Relaxed structures: Co3NiIn2

In Co3NiIn2, every In atom was replaced by Ti or Sn. Each began in the structure of Co3NiIn2, and the atoms and the lattice relaxed within its symmetry.

Co3NiTi2 (Amm2), held on the lattice of Co3NiIn2, spin-polarized, relaxed in PBEsol (VASP):
{"group": "Amm2", "cell": {"a": 3.909, "b": 3.451, "c": 11.938}, "sites": [["Co", "2a", 0, 0, 0.0015], ["Co", "2a", 0, 0, 0.6672], ["Co", "2b", 0.5, 0, 0.1679], ["Ni", "2b", 0.5, 0, 0.8321], ["Ti", "2a", 0, 0, 0.3147], ["Ti", "2b", 0.5, 0, 0.5165]]}
